Computed properties of PtNiAl2 (P2/m)

This crystal was modelled from CoNiAl2 (P2/m; itself made from Al by substitution) by replacing Co by Pt.

The geometry is from PBEsol (VASP, 450 eV cutoff) under symmetry constraints. Values from the machine-learned potential PET-OMat-S follow a separate relaxation.

Computing times, on virtual CPUs of a shared server
Method | k-points | One run
PBEsol (VASP) | 9×13×8 | 73 s on 1 CPU
r2SCAN (VASP) | 9×13×8 | 2.5 min on 2 CPUs
PET-OMat-S | n/a | under 1 s on 1 CPU
One run is the wall time to compute the 4-atom cell from scratch, at fixed geometry with those k-points, plus any analysis of its bands, orbitals and charges, which differs between methods.

The density of states is a broadened average over interpolated bands, and can be 20% or more from the value at the Fermi level itself. The properties listed below are for a state with no moment on Ni. The Fermi velocity is from interpolated bands, which at times puts it 10 to 20% too low.

Monoclinic, P2/m (No. 10), with a = 4.300 Å, b = 2.817 Å, c = 4.788 Å, β = 111.5°
Al 1a (0, 0, 0), 1f (0, 1/2, 1/2)
Pt 1e (1/2, 1/2, 0)
Ni 1g (1/2, 0, 1/2)

Formation energy (eV/atom): PBEsol gives −0.615, PET-OMat-S gives −0.597
Volume per atom (Å³): PBEsol gives 13.49, PET-OMat-S gives 13.91
Bulk modulus (GPa): PBEsol gives 175, PET-OMat-S gives 151
Density of states at E_F (states/eV per atom): PBEsol gives 0.37
Shear modulus (GPa): PBEsol gives 71, PET-OMat-S gives 51
Debye temperature from elasticity (K): PBEsol gives 383, PET-OMat-S gives 328
Mean Fermi velocity (10⁵ m/s): PBEsol gives 6.6

It has no band gap in PBEsol. The force field EAM has no result, as it relaxes the crystal to another structure.

At 0 K, PET-OMat-S finds no imaginary vibration in a supercell of 64 atoms.